Relaxed structures: Y3Ru2In

In Y3Ru2In, every In atom was replaced by Zn, Ga or Cd. Each began in the structure of Y3Ru2In, and the atoms and the lattice relaxed within its symmetry.

Y3Ru2In (P4/mmm), relaxed in PBEsol (our DFT code):
{"group": "P4/mmm", "cell": {"a": 3.429, "c": 10.803}, "sites": [["In", "1d", 0.5, 0.5, 0.5], ["Ru", "2h", 0.5, 0.5, 0.1569], ["Y", "1a", 0, 0, 0], ["Y", "2g", 0, 0, 0.3018]]}

Y3Ru2In (P4/mmm), relaxed in GAM (VASP):
{"group": "P4/mmm", "cell": {"a": 3.52, "c": 10.904}, "sites": [["In", "1d", 0.5, 0.5, 0.5], ["Ru", "2h", 0.5, 0.5, 0.1578], ["Y", "1a", 0, 0, 0], ["Y", "2g", 0, 0, 0.3049]]}

Y3Ru2In (P4/mmm), relaxed in r2SCAN (our DFT code):
{"group": "P4/mmm", "cell": {"a": 3.474, "c": 10.883}, "sites": [["In", "1d", 0.5, 0.5, 0.5], ["Ru", "2h", 0.5, 0.5, 0.1572], ["Y", "1a", 0, 0, 0], ["Y", "2g", 0, 0, 0.3018]]}

Y3Ru2Zn (P4/mmm), relaxed in PBEsol (our DFT code):
{"group": "P4/mmm", "cell": {"a": 3.39, "c": 10.427}, "sites": [["Ru", "2h", 0.5, 0.5, 0.1649], ["Y", "1a", 0, 0, 0], ["Y", "2g", 0, 0, 0.3172], ["Zn", "1d", 0.5, 0.5, 0.5]]}

Y3Ru2Zn (P4/mmm), relaxed in GAM (VASP):
{"group": "P4/mmm", "cell": {"a": 3.482, "c": 10.582}, "sites": [["Ru", "2h", 0.5, 0.5, 0.1639], ["Y", "1a", 0, 0, 0], ["Y", "2g", 0, 0, 0.3183], ["Zn", "1d", 0.5, 0.5, 0.5]]}

Y3Ru2Ga (P4/mmm), relaxed in GAM (VASP):
{"group": "P4/mmm", "cell": {"a": 3.503, "c": 10.359}, "sites": [["Ga", "1d", 0.5, 0.5, 0.5], ["Ru", "2h", 0.5, 0.5, 0.1666], ["Y", "1a", 0, 0, 0], ["Y", "2g", 0, 0, 0.3221]]}

Y3Ru2Ga (P4/mmm), relaxed in r2SCAN (our DFT code):
{"group": "P4/mmm", "cell": {"a": 3.465, "c": 10.334}, "sites": [["Ga", "1d", 0.5, 0.5, 0.5], ["Ru", "2h", 0.5, 0.5, 0.1654], ["Y", "1a", 0, 0, 0], ["Y", "2g", 0, 0, 0.3185]]}

Y3Ru2Cd (P4/mmm), relaxed in PBEsol (our DFT code):
{"group": "P4/mmm", "cell": {"a": 3.397, "c": 10.935}, "sites": [["Cd", "1d", 0.5, 0.5, 0.5], ["Ru", "2h", 0.5, 0.5, 0.1575], ["Y", "1a", 0, 0, 0], ["Y", "2g", 0, 0, 0.3019]]}

Y3Ru2Cd (P4/mmm), relaxed in GAM (VASP):
{"group": "P4/mmm", "cell": {"a": 3.486, "c": 11.158}, "sites": [["Cd", "1d", 0.5, 0.5, 0.5], ["Ru", "2h", 0.5, 0.5, 0.1552], ["Y", "1a", 0, 0, 0], ["Y", "2g", 0, 0, 0.3018]]}

Y3Ru2Cd (P4/mmm), held on the lattice of Y3Ru2In, relaxed in PBEsol (our DFT code):
{"group": "P4/mmm", "cell": {"a": 3.428, "c": 10.809}, "sites": [["Cd", "1d", 0.5, 0.5, 0.5], ["Ru", "2h", 0.5, 0.5, 0.1586], ["Y", "1a", 0, 0, 0], ["Y", "2g", 0, 0, 0.3033]]}

Y3Ru2Cd (P4/mmm), held on the lattice of Y3Ru2In, relaxed in GAM (VASP):
{"group": "P4/mmm", "cell": {"a": 3.521, "c": 10.906}, "sites": [["Cd", "1d", 0.5, 0.5, 0.5], ["Ru", "2h", 0.5, 0.5, 0.1575], ["Y", "1a", 0, 0, 0], ["Y", "2g", 0, 0, 0.3049]]}

Y3Ru2Cd (P4/mmm), held on the lattice of Y3Ru2In, relaxed in r2SCAN (our DFT code):
{"group": "P4/mmm", "cell": {"a": 3.474, "c": 10.884}, "sites": [["Cd", "1d", 0.5, 0.5, 0.5], ["Ru", "2h", 0.5, 0.5, 0.1587], ["Y", "1a", 0, 0, 0], ["Y", "2g", 0, 0, 0.303]]}
